Relaxed structures: MgCdZnS3

In MgCdZnS3, every Zn atom was replaced by Be or Hg. Each began in the structure of MgCdZnS3, and the atoms and the lattice relaxed within its symmetry.

MgCdZnS3 (P3m1), relaxed in PBEsol (VASP):
{"group": "P3m1", "cell": {"a": 3.959, "c": 9.784}, "sites": [["Cd", "1a", 0, 0, 0.9914], ["Mg", "1b", "1/3", "2/3", 0.342], ["S", "1a", 0, 0, 0.7344], ["S", "1b", "1/3", "2/3", 0.0931], ["S", "1c", "2/3", "1/3", 0.4259], ["Zn", "1c", "2/3", "1/3", 0.6631]]}

MgCdZnS3 (P3m1), relaxed in PBE+D3(BJ) (Quantum ESPRESSO):
{"group": "P3m1", "cell": {"a": 3.963, "c": 9.801}, "sites": [["Cd", "1a", 0, 0, 0.9917], ["Mg", "1b", "1/3", "2/3", 0.3425], ["S", "1a", 0, 0, 0.7341], ["S", "1b", "1/3", "2/3", 0.0953], ["S", "1c", "2/3", "1/3", 0.4243], ["Zn", "1c", "2/3", "1/3", 0.6622]]}

MgCdHgS3 (P3m1), relaxed in PBE+D3(BJ) (Quantum ESPRESSO):
{"group": "P3m1", "cell": {"a": 4.11, "c": 10.009}, "sites": [["Cd", "1a", 0, 0, 0.0057], ["Hg", "1c", "2/3", "1/3", 0.659], ["Mg", "1b", "1/3", "2/3", 0.3364], ["S", "1a", 0, 0, 0.7526], ["S", "1b", "1/3", "2/3", 0.093], ["S", "1c", "2/3", "1/3", 0.4034]]}
